Relaxed structures: SBr

Hydrostatic pressure was applied to SBr. The atoms and the lattice relaxed at each pressure.

SBr (Aea2), relaxed in HSE06+D3 (VASP):
{"group": "Aea2", "cell": {"a": 13.862, "b": 7.255, "c": 5.32}, "sites": [["Br", "8b", 0.1594, 0.0493, 0.2942], ["S", "8b", 0.0458, 0.0998, 0.0053]]}

SBr (Aea2), relaxed in rVV10 (our DFT code) (doubtful: it relaxed to a cell whose proportions differ from the given one's by over 8%):
{"group": "Aea2", "cell": {"a": 14.085, "b": 6.517, "c": 4.933}, "sites": [["Br", "8b", 0.1672, 0.058, 0.3102], ["S", "8b", 0.0461, 0.1116, 0.9893]]}

SBr (Aea2), relaxed in r2SCAN+rVV10 (VASP) (doubtful: it relaxed to a cell whose proportions differ from the given one's by over 8%):
{"group": "Aea2", "cell": {"a": 13.79, "b": 6.528, "c": 5.07}, "sites": [["Br", "8b", 0.1643, 0.0626, 0.3039], ["S", "8b", 0.0457, 0.1113, 0.9956]]}

SBr (Aea2), at 2 GPa, relaxed in HSE06+D3 (VASP):
{"group": "Aea2", "cell": {"a": 13.415, "b": 6.448, "c": 4.939}, "sites": [["Br", "8b", 0.1649, 0.06, 0.3052], ["S", "8b", 0.0469, 0.1131, 0.9943]]}

SBr (Aea2), at 2 GPa, relaxed in rVV10 (our DFT code) (doubtful: it relaxed to a cell whose proportions differ from the given one's by over 8%):
{"group": "Aea2", "cell": {"a": 13.895, "b": 6.164, "c": 4.745}, "sites": [["Br", "8b", 0.1693, 0.0634, 0.3171], ["S", "8b", 0.0466, 0.1187, 0.9824]]}

SBr (Aea2), at 2 GPa, relaxed in r2SCAN+D3(BJ) (our DFT code):
{"group": "Aea2", "cell": {"a": 13.629, "b": 6.158, "c": 4.842}, "sites": [["Br", "8b", 0.1669, 0.0672, 0.3104], ["S", "8b", 0.0465, 0.1182, 0.9891]]}

SBr (Aea2), at 2 GPa, relaxed in LDA (Quantum ESPRESSO) (doubtful: it relaxed to a cell whose proportions differ from the given one's by over 8%):
{"group": "Aea2", "cell": {"a": 13.551, "b": 5.791, "c": 4.541}, "sites": [["Br", "8b", 0.1698, 0.0702, 0.3205], ["S", "8b", 0.0464, 0.1278, 0.979]]}

SBr (Aea2), at 2 GPa, relaxed in r2SCAN+rVV10 (VASP):
{"group": "Aea2", "cell": {"a": 13.598, "b": 6.126, "c": 4.832}, "sites": [["Br", "8b", 0.1671, 0.0681, 0.3113], ["S", "8b", 0.0464, 0.1187, 0.9882]]}

SBr (Aea2), at 4 GPa, relaxed in HSE06+D3 (VASP):
{"group": "Aea2", "cell": {"a": 13.29, "b": 6.078, "c": 4.765}, "sites": [["Br", "8b", 0.1669, 0.066, 0.3103], ["S", "8b", 0.0472, 0.1203, 0.9892]]}

SBr (Aea2), at 4 GPa, relaxed in rVV10 (our DFT code):
{"group": "Aea2", "cell": {"a": 13.745, "b": 5.963, "c": 4.641}, "sites": [["Br", "8b", 0.1704, 0.0673, 0.3216], ["S", "8b", 0.0469, 0.1233, 0.9779]]}

SBr (Aea2), at 4 GPa, relaxed in r2SCAN+D3(BJ) (our DFT code):
{"group": "Aea2", "cell": {"a": 13.491, "b": 5.926, "c": 4.707}, "sites": [["Br", "8b", 0.1685, 0.0712, 0.3152], ["S", "8b", 0.0469, 0.1232, 0.9843]]}

SBr (Aea2), at 4 GPa, relaxed in LDA (Quantum ESPRESSO) (doubtful: it relaxed to a cell whose proportions differ from the given one's by over 8%):
{"group": "Aea2", "cell": {"a": 13.396, "b": 5.635, "c": 4.464}, "sites": [["Br", "8b", 0.1707, 0.074, 0.3251], ["S", "8b", 0.0466, 0.1323, 0.9744]]}

SBr (Aea2), at 4 GPa, relaxed in r2SCAN+rVV10 (VASP):
{"group": "Aea2", "cell": {"a": 13.468, "b": 5.908, "c": 4.704}, "sites": [["Br", "8b", 0.1685, 0.0721, 0.3158], ["S", "8b", 0.0467, 0.1234, 0.9837]]}

SBr (Aea2), at 6 GPa, relaxed in HSE06+D3 (VASP):
{"group": "Aea2", "cell": {"a": 13.193, "b": 5.85, "c": 4.655}, "sites": [["Br", "8b", 0.1681, 0.0706, 0.3141], ["S", "8b", 0.0474, 0.1253, 0.9854]]}

SBr (Aea2), at 6 GPa, relaxed in rVV10 (our DFT code):
{"group": "Aea2", "cell": {"a": 13.612, "b": 5.818, "c": 4.571}, "sites": [["Br", "8b", 0.1712, 0.0707, 0.3251], ["S", "8b", 0.0471, 0.127, 0.9744]]}

SBr (Aea2), at 6 GPa, relaxed in r2SCAN+D3(BJ) (our DFT code):
{"group": "Aea2", "cell": {"a": 13.375, "b": 5.768, "c": 4.617}, "sites": [["Br", "8b", 0.1694, 0.0745, 0.3188], ["S", "8b", 0.0471, 0.127, 0.9807]]}

SBr (Aea2), at 6 GPa, relaxed in PBEsol+D3 (GPAW):
{"group": "Aea2", "cell": {"a": 13.332, "b": 5.601, "c": 4.442}, "sites": [["Br", "8b", 0.1712, 0.0755, 0.3274], ["S", "8b", 0.0469, 0.1342, 0.9721]]}

SBr (Aea2), at 6 GPa, relaxed in LDA (Quantum ESPRESSO):
{"group": "Aea2", "cell": {"a": 13.259, "b": 5.52, "c": 4.41}, "sites": [["Br", "8b", 0.1714, 0.0773, 0.3288], ["S", "8b", 0.0468, 0.1359, 0.9707]]}

SBr (Aea2), at 6 GPa, relaxed in r2SCAN+rVV10 (VASP):
{"group": "Aea2", "cell": {"a": 13.356, "b": 5.758, "c": 4.616}, "sites": [["Br", "8b", 0.1695, 0.075, 0.3194], ["S", "8b", 0.047, 0.127, 0.9801]]}
